Relaxed structures: ZrPd2

One point defect at a time was put into ZrPd2: Zr vacancy; Pd-on-Zr antisite; Pd vacancy. The perfect cell has 27 atoms. Its lattice was held, and the atoms relaxed.

ZrPd2 (I4/mmm), relaxed in PBEsol:
{"group": "I4/mmm", "cell": {"a": 3.416, "c": 8.609}, "sites": [["Pd", "4e", 0, 0, 0.3371], ["Zr", "2a", 0, 0, 0]]}

A neutral Zr vacancy in ZrPd2 (I4/mmm), 27-atom cell, relaxed in PBEsol:
{"group": "Imm2", "cell": {"a": 8.609, "b": 10.248, "c": 10.248}, "sites": [["Pd", "4c", 0.1618, 0, 0.1889], ["Pd", "4c", 0.163, 0, 0.8388], ["Pd", "4c", 0.1644, 0, 0.4655], ["Pd", "8e", 0.1621, 0.3485, 0.5212], ["Pd", "8e", 0.1631, 0.3583, 0.1443], ["Pd", "8e", 0.1757, 0.296, 0.825], ["Zr", "2b", 0, 0.5, 0.337], ["Zr", "2b", 0, 0.5, 0.709], ["Zr", "4d", 0, 0.1572, 0.6551], ["Zr", "4d", 0, 0.1676, 0.0079], ["Zr", "4d", 0, 0.1847, 0.3295]]}

A neutral Pd-on-Zr antisite in ZrPd2 (I4/mmm), 27-atom cell, relaxed in PBEsol:
27
Lattice="-5.124 -5.124 -4.3046 -5.124 5.124 4.3046 -5.124 5.124 -4.3046" pbc="T T T"
Pd -6.857 -0.155 -5.686
Pd -10.18 0.256 -5.718
Pd -10.31 3.319 -5.675
Zr -5.155 -1.948 -4.289
Zr -5.166 1.608 -4.289
Zr -8.425 1.782 -4.289
Zr -12.116 5.062 -4.289
Zr -8.537 5.05 -4.289
Pd -6.857 -0.155 -2.892
Pd -3.497 -0.163 -2.891
Pd -10.18 0.256 -2.861
Pd -10.31 3.319 -2.903
Pd -3.629 3.427 -2.873
Pd -6.604 3.576 -2.887
Pd -10.318 6.695 -2.888
Pd -7.061 6.846 -2.83
Pd -8.283 1.878 -1.473
Pd -5.194 1.571 -1.386
Pd -1.937 1.722 -1.444
Pd -8.621 4.961 -1.383
Pd -8.753 8.551 -1.401
Pd -10.164 0.292 0.015
Zr -3.509 3.419 0.015
Zr -6.728 3.507 0.015
Zr -6.961 6.848 0.015
Pd -8.283 1.878 1.504
Pd -6.604 3.576 2.918

A neutral Pd vacancy in ZrPd2 (I4/mmm), 27-atom cell, relaxed in PBEsol:
{"group": "I4mm", "cell": {"a": 10.248, "c": 8.609}, "sites": [["Pd", "2a", 0, 0, 0.3194], ["Pd", "8c", 0.1639, 0.1639, 0.5034], ["Pd", "8c", 0.1672, 0.1672, 0.831], ["Pd", "8d", 0, 0.3313, 0.0044], ["Pd", "8d", 0, 0.3343, 0.33], ["Zr", "2a", 0, 0, 0.6714], ["Zr", "8c", 0.1672, 0.1672, 0.1656], ["Zr", "8d", 0, 0.3335, 0.6669]]}
